Relaxed structures: Pd3Ni

In Pd3Ni, one Ni atom in 8 was replaced by Fe or Pt. All runs used one cell of 32 atoms, in which the atoms and the lattice relaxed.

Pd3Ni (I4/mmm), spin-polarized, relaxed in r2SCAN:
{"group": "I4/mmm", "cell": {"a": 3.831, "c": 7.641}, "sites": [["Ni", "2a", 0, 0, 0], ["Pd", "2b", 0, 0, 0.5], ["Pd", "4d", 0, 0.5, 0.25]]}

Fe substituting for Ni in Pd3Ni (I4/mmm), 1 in 8, spin-polarized, relaxed in PBEsol:
{"group": "P4/mmm", "cell": {"a": 7.588, "c": 7.613}, "sites": [["Fe", "1a", 0, 0, 0], ["Ni", "1c", 0.5, 0.5, 0], ["Ni", "2f", 0, 0.5, 0], ["Ni", "4k", 0.2499, 0.2499, 0.5], ["Pd", "1b", 0, 0, 0.5], ["Pd", "1d", 0.5, 0.5, 0.5], ["Pd", "2e", 0, 0.5, 0.5], ["Pd", "4j", 0.2496, 0.2496, 0], ["Pd", "8s", 0, 0.2498, 0.2498], ["Pd", "8t", 0.25, 0.5, 0.2498]]}

Fe substituting for Ni in Pd3Ni (I4/mmm), 1 in 8, spin-polarized, relaxed in r2SCAN:
{"group": "P4/mmm", "cell": {"a": 7.669, "c": 7.649}, "sites": [["Fe", "1a", 0, 0, 0], ["Ni", "1c", 0.5, 0.5, 0], ["Ni", "2f", 0, 0.5, 0], ["Ni", "4k", 0.2502, 0.2502, 0.5], ["Pd", "1b", 0, 0, 0.5], ["Pd", "1d", 0.5, 0.5, 0.5], ["Pd", "2e", 0, 0.5, 0.5], ["Pd", "4j", 0.2491, 0.2491, 0], ["Pd", "8s", 0, 0.2501, 0.2503], ["Pd", "8t", 0.2502, 0.5, 0.2494]]}

Pt substituting for Ni in Pd3Ni (I4/mmm), 1 in 8, spin-polarized, relaxed in PBEsol:
{"group": "P4/mmm", "cell": {"a": 7.608, "c": 7.627}, "sites": [["Ni", "1c", 0.5, 0.5, 0], ["Ni", "2f", 0, 0.5, 0], ["Ni", "4k", 0.2509, 0.2509, 0.5], ["Pd", "1b", 0, 0, 0.5], ["Pd", "1d", 0.5, 0.5, 0.5], ["Pd", "2e", 0, 0.5, 0.5], ["Pd", "4j", 0.2532, 0.2532, 0], ["Pd", "8s", 0, 0.2527, 0.253], ["Pd", "8t", 0.2508, 0.5, 0.2511], ["Pt", "1a", 0, 0, 0]]}

Pt substituting for Ni in Pd3Ni (I4/mmm), 1 in 8, spin-polarized, relaxed in r2SCAN (doubtful: the cells may be in different spin or electronic states, so their differences needn't come from the stated change):
{"group": "P4/mmm", "cell": {"a": 7.681, "c": 7.707}, "sites": [["Ni", "1c", 0.5, 0.5, 0], ["Ni", "2f", 0, 0.5, 0], ["Ni", "4k", 0.2505, 0.2505, 0.5], ["Pd", "1b", 0, 0, 0.5], ["Pd", "1d", 0.5, 0.5, 0.5], ["Pd", "2e", 0, 0.5, 0.5], ["Pd", "4j", 0.2525, 0.2525, 0], ["Pd", "8s", 0, 0.253, 0.2527], ["Pd", "8t", 0.2509, 0.5, 0.2501], ["Pt", "1a", 0, 0, 0]]}
